Computed properties of MgHf2Ni4Al (P-31m)

This crystal was built from MgHf2Ni4Al (P-3m1) by rearranging the Mg and Al atoms into a pattern of space group P-31m.

Structure relaxed by r2SCAN in the program VASP. Also run on that structure: GAM (VASP). Relaxed separately: the machine-learned potential PET-OMat-S.

Computing times, on virtual CPUs of a shared Intel Xeon server
Method | k-points | One run
r2SCAN (VASP) | 6×6×4 | not given
r2SCAN (GPAW) | 6×6×4 | 72 min on 8 CPUs
GAM (VASP) | 6×6×4 | not given
PET-OMat-S | n/a | under 1 s on 1 CPU
One run is the wall time to compute the 24-atom cell from scratch, at fixed geometry with those k-points, plus any analysis of its bands, orbitals and charges, which differs between methods.

The properties listed below are for a state with no moment on Ni. GAM is a nonseparable gradient functional of the Minnesota family, made for molecules, including those with transition metals. The density of states is a broadened average over interpolated bands, and can be 20% or more from the value at the Fermi level itself. The k-mesh alone can make changes of about 3% in the density of states, so its trend here is hardly resolved.

{"space_group": "P-31m (No. 162)", "abc_angstrom": [7.134, 7.134, 7.915], "angles": [90, 90, 120], "sites": [["Mg", "2c", 0.3333, 0.6667, 0], ["Al", "1a", 0, 0, 0], ["Al", "2d", 0.3333, 0.6667, 0.5], ["Mg", "1b", 0, 0, 0.5], ["Ni", "6k", 0, 0.3401, 0.5879], ["Ni", "6k", 0, 0.6738, 0.0899], ["Hf", "6k", 0, 0.3323, 0.2513]]}

Formation energy (eV/atom): r2SCAN gives −0.475, PET-OMat-S gives −0.481
Volume per atom (Å³): r2SCAN gives 14.54, PET-OMat-S gives 14.81
Bulk modulus (GPa): PET-OMat-S gives 137
Density of states within 0.4 eV of E_F (states/eV per atom): r2SCAN gives 0.60, GAM gives 0.68

It has no band gap in r2SCAN, and the states at the Fermi level are mainly Ni d and Hf d.

At 0 K, PET-OMat-S finds no imaginary vibration at the zone centre.